Relaxed structures: AgTlI2

In AgTlI2, every Tl atom was replaced by Cu or Au. Each began in the structure of AgTlI2, and the atoms and the lattice relaxed within its symmetry.

AgTlI2 (I4/mcm), relaxed in r2SCAN (VASP):
{"group": "I4/mcm", "cell": {"a": 8.414, "c": 7.767}, "sites": [["Ag", "4b", 0, 0.5, 0.25], ["I", "8h", 0.1792, 0.3208, 0.5], ["Tl", "4a", 0, 0, 0.25]]}

AgTlI2 (I4/mcm), relaxed in LDA (SIESTA):
{"group": "I4/mcm", "cell": {"a": 8.1, "c": 7.488}, "sites": [["Ag", "4b", 0, 0.5, 0.25], ["I", "8h", 0.1849, 0.3151, 0.5], ["Tl", "4a", 0, 0, 0.25]]}

AgCuI2 (I4/mcm), unstable to distortion according to a learned potential, relaxed in r2SCAN (VASP):
{"group": "I4/mcm", "cell": {"a": 7.697, "c": 7.324}, "sites": [["Ag", "4b", 0, 0.5, 0.25], ["Cu", "4a", 0, 0, 0.25], ["I", "8h", 0.1999, 0.3001, 0.5]]}

AgCuI2 (I4/mcm), unstable to distortion according to a learned potential, relaxed in PBEsol (VASP):
{"group": "I4/mcm", "cell": {"a": 7.506, "c": 7.112}, "sites": [["Ag", "4b", 0, 0.5, 0.25], ["Cu", "4a", 0, 0, 0.25], ["I", "8h", 0.2024, 0.2976, 0.5]]}

AgCuI2 (I4/mcm), unstable to distortion according to a learned potential, relaxed in LDA (SIESTA):
{"group": "I4/mcm", "cell": {"a": 7.417, "c": 7.069}, "sites": [["Ag", "4b", 0, 0.5, 0.25], ["Cu", "4a", 0, 0, 0.25], ["I", "8h", 0.2059, 0.2941, 0.5]]}

AgAuI2 (I4/mcm), unstable to distortion according to a learned potential, relaxed in PBEsol (VASP):
{"group": "I4/mcm", "cell": {"a": 7.664, "c": 7.073}, "sites": [["Ag", "4b", 0, 0.5, 0.25], ["Au", "4a", 0, 0, 0.25], ["I", "8h", 0.1994, 0.3006, 0.5]]}

AgAuI2 (I4/mcm), unstable to distortion according to a learned potential, relaxed in LDA (SIESTA):
{"group": "I4/mcm", "cell": {"a": 7.528, "c": 7.1}, "sites": [["Ag", "4b", 0, 0.5, 0.25], ["Au", "4a", 0, 0, 0.25], ["I", "8h", 0.2034, 0.2966, 0.5]]}

AgAuI2 (I4/mcm), held on the lattice of AgTlI2, relaxed in r2SCAN (VASP):
{"group": "I4/mcm", "cell": {"a": 8.413, "c": 7.766}, "sites": [["Ag", "4b", 0, 0.5, 0.25], ["Au", "4a", 0, 0, 0.25], ["I", "8h", 0.1837, 0.3163, 0.5]]}

AgAuI2 (I4/mcm), held on the lattice of AgTlI2, relaxed in PBEsol (VASP):
{"group": "I4/mcm", "cell": {"a": 8.204, "c": 7.572}, "sites": [["Ag", "4b", 0, 0.5, 0.25], ["Au", "4a", 0, 0, 0.25], ["I", "8h", 0.1855, 0.3145, 0.5]]}

AgAuI2 (I4/mcm), held on the lattice of AgTlI2, relaxed in LDA (SIESTA):
{"group": "I4/mcm", "cell": {"a": 8.101, "c": 7.488}, "sites": [["Ag", "4b", 0, 0.5, 0.25], ["Au", "4a", 0, 0, 0.25], ["I", "8h", 0.19, 0.31, 0.5]]}
